Computed properties of Y2RuSi (Amm2)

Y2RuSi was modelled from Y2IrSi (Amm2) by replacing Ir by Ru.

The geometry is from r2SCAN (our DFT code, 500 eV cutoff) under symmetry constraints. Values from the hybrid HSE06 (our DFT code) follow a separate relaxation.

Computing times, on virtual CPUs of a shared AMD EPYC server
Method | k-points | One run
r2SCAN (our DFT code) | 10×10×10 | 52 s on 1 CPU
r2SCAN+rVV10 (VASP) | 10×10×10 | not given
HSE06 (our DFT code) | 8×8×8 | 58 s on 4 CPUs
HISS (our DFT code) | 8×8×8 | 65 s on 4 CPUs
PBEsol+DMFT (w2dynamics) | 10×8×8 | not given
One run is the wall time to compute the 4-atom cell from scratch, at fixed geometry with those k-points, plus any analysis of its bands, orbitals and charges, which differs between methods. DMFT's k-points and times are for primitive cells, which can have fewer atoms, and one run covers its bands and all the iterations of its loop.

The plasma energy is the unscreened one, from the bands' slopes on the Fermi surface, which was sampled on a fine grid of its own, and not on the k-mesh. It is not the plasmon's energy, which is shifted by transitions between bands. Among metals that have been measured, Drude fits to optical data mostly come within 10% of such values for simple and noble metals. They are up to about 40% lower for transition metals and their compounds, and lower still for strongly correlated ones. The mean over directions is a root mean square. The resistivity is only the part that phonons cause in a perfect, ordered crystal, by the Boltzmann equation with harmonic phonons and no thermal expansion. In tests, half of 74 compounds measured 1.1 to 2 times r2SCAN's value, or 1.2 to 2.1 times PBEsol's, in part from their defects. A quarter measured more, carbides often several times as much, and a few about a third less than was computed. The mean over directions is the inverse of the mean conductivity, and is near a polycrystal's value. HSE06 tends to make a metal's bands too wide and its moments too large, so a GGA is often nearer to measurement.

The crystal is orthorhombic (Amm2). Its primitive cell in POSCAR format:
Y2RuSi
1.0
3.796 0 0
0 2.1293 5.4218
0 -2.1293 5.4218
Si Y Ru
1 2 1
Direct
0.5 0.4196 0.4196
0 0.0023 0.0023
0.5 0.7217 0.7217
0 0.2791 0.2791

Property | Method and value
Formation energy (eV/atom) | r2SCAN gives −0.678, HSE06 gives −0.728
Volume per atom (Å³) | r2SCAN gives 21.91, HSE06 gives 21.71
Resistivity from phonons at 300 K (mean over directions), in μΩ cm | r2SCAN gives 49.6
Drude plasma energy (mean over directions), in eV | r2SCAN gives 2.99

It has no band gap in r2SCAN, and the states at the Fermi level are mainly Y d and Ru d. It has none in HSE06 or HISS either. Dynamical mean-field theory (PBEsol+DMFT in w2dynamics; U = 4.7 eV and J = 0.62 eV on Ru d) describes the paramagnet at 600 K. Such results depend on U and J. The paramagnet is a Fermi liquid. It has a mass enhancement of 1.0 and no large unscreened d moment.

At 0 K, r2SCAN finds no imaginary vibration in a supercell of 108 atoms.